Relaxed structures: PbTiO3

In strained PbTiO3, one O atom in 18 (site 1 of 3) was replaced by N or P. All runs used one cell of 30 atoms, in which the atoms and the lattice normal to the strained plane relaxed.

PbTiO3 (Pmm2), under +0.75% of biaxial strain in the (100) plane, relaxed in PBEsol (Quantum ESPRESSO):
{"group": "Pmm2", "cell": {"a": 3.848, "b": 3.903, "c": 4.241}, "sites": [["O", "1b", 0, 0.5, 0.5079], ["O", "1c", 0.5, 0, 0.5036], ["O", "1d", 0.5, 0.5, 0.003], ["Pb", "1a", 0, 0, 0.8767], ["Ti", "1d", 0.5, 0.5, 0.4187]]}

N substituting for O (site 1 of 3) in PbTiO3 (Pmm2), under +0.75% of biaxial strain in the (100) plane, 1 in 18, spin-polarized, relaxed in PBEsol (Quantum ESPRESSO):
30
Lattice="-3.9033 -4.2409 -3.8673 3.9033 -4.2409 -3.8673 0 -8.483 3.8686" pbc="T T T"
O 0.002 -10.577 -5.768
Pb 0.006 -13.249 -3.876
O 1.952 -10.519 -3.859
N 1.952 -6.352 -3.874
O -1.952 -6.342 -3.872
Pb 0.039 -4.823 -3.875
O -1.952 -10.528 -3.834
Pb 0 -8.983 -3.846
O -0.004 -14.845 -1.963
O 1.952 -12.695 -1.979
O -1.952 -4.263 -1.987
Ti -1.952 -2.492 -1.969
O -1.952 -12.719 -1.937
Ti -1.952 -10.953 -1.93
Ti 1.952 -10.934 -1.934
O 0 -10.573 -1.934
O 1.952 -8.476 -1.877
O -1.952 -8.435 -1.91
Ti -1.952 -6.671 -1.92
Ti 1.952 -6.703 -1.9
O -0.002 -6.336 -1.901
O 1.952 -4.234 -1.912
Ti 1.952 -2.474 -1.948
O 1.952 -10.602 -0.003
O -1.952 -10.544 -0.026
Pb -0.006 -9.008 -0.008
Pb 0 -4.742 0.021
Pb -0.039 -0.582 -0.008
O 0.004 -10.604 1.904
O 0 -6.332 1.933

P substituting for O (site 1 of 3) in PbTiO3 (Pmm2), under +0.75% of biaxial strain in the (100) plane, 1 in 18, spin-polarized, relaxed in PBEsol (Quantum ESPRESSO):
30
Lattice="-3.9033 -4.2261 -4.0796 3.9033 -4.2261 -4.0796 0 -8.4973 4.131" pbc="T T T"
O 0.021 -10.443 -5.876
O -1.952 -6.422 -4.338
Pb -0.107 -4.917 -4.177
P 1.952 -6.694 -4.109
Pb -0.056 -13.254 -4.046
O -1.952 -10.379 -3.875
O 1.952 -10.375 -3.923
Pb -0.031 -8.855 -3.797
O -1.952 -4.377 -2.428
Ti -1.952 -2.601 -2.426
O 0.004 -14.935 -2.253
Ti 1.952 -2.608 -2.163
O -1.952 -12.68 -2.102
O 1.952 -12.688 -2.109
O 1.952 -4.349 -2.098
Ti -1.952 -10.927 -1.998
O 0.001 -10.508 -2.005
Ti 1.952 -10.958 -1.941
O -1.952 -8.266 -1.915
O -0.021 -6.217 -1.796
O 1.952 -8.324 -1.684
Ti -1.952 -6.502 -1.697
Ti 1.952 -6.538 -1.668
O -1.952 -10.549 -0.117
Pb 0.107 -0.691 -0.097
O 1.952 -10.656 -0.039
Pb 0.056 -9.028 0.034
Pb 0.031 -4.628 0.283
O -0.004 -10.709 1.827
O -0.001 -6.282 2.075
